Crystal record: RbB2C6 (Amm2)

RbB2C6 was modelled from CsB2C6 (Amm2; itself made from CsC8 by substitution) by replacing Cs by Rb.

How was it computed?
The geometry is from PBE (VASP, 520 eV cutoff) under symmetry constraints. Values from the machine-learned potential PET-OMat-S follow a separate relaxation.

Computing times, on virtual CPUs of a shared server
Method | k-points | One run
PBE (VASP) | 5×7×7 | not given
r2SCAN (GPAW) | 5×7×7 | 2.7 min on 8 CPUs
PET-OMat-S | n/a | under 1 s on 1 CPU
One run is the wall time to compute the 9-atom cell from scratch, at fixed geometry with those k-points, plus any analysis of its bands, orbitals and charges, which differs between methods.

The density of states is a broadened average over interpolated bands, and can be 20% or more from the value at the Fermi level itself. The formation energy's elemental references include diamond-cubic C.

What does the calculation predict?
Property | Method and value
Formation energy (eV/atom) | PBE gives −0.079, PET-OMat-S gives −0.079
Volume per atom (Å³) | PBE gives 14.85, PET-OMat-S gives 14.96
Density of states at E_F (states/eV per atom) | PBE gives 0.23

It has no band gap in PBE, and the states at the Fermi level are mainly C p.

What is known of its stability?
At 0 K, PET-OMat-S finds it unstable, with imaginary vibration at the zone centre (down to 74i cm⁻¹).

Where are the atoms?
The crystal is orthorhombic (Amm2). Its primitive cell in extended XYZ format, in Å:
9
Lattice="0 5.7794 0 2.5556 0 -4.5253 -2.5556 0 -4.5253" pbc="T T T"
B 1.275 0 -3.757
B -1.275 0 -3.757
C 0 0 -1.507
C 1.276 0 -5.296
C -1.276 0 -5.296
C 0 0 -7.456
C 0 0 -2.928
C 0 0 -6.032
Rb 0 2.89 -0.172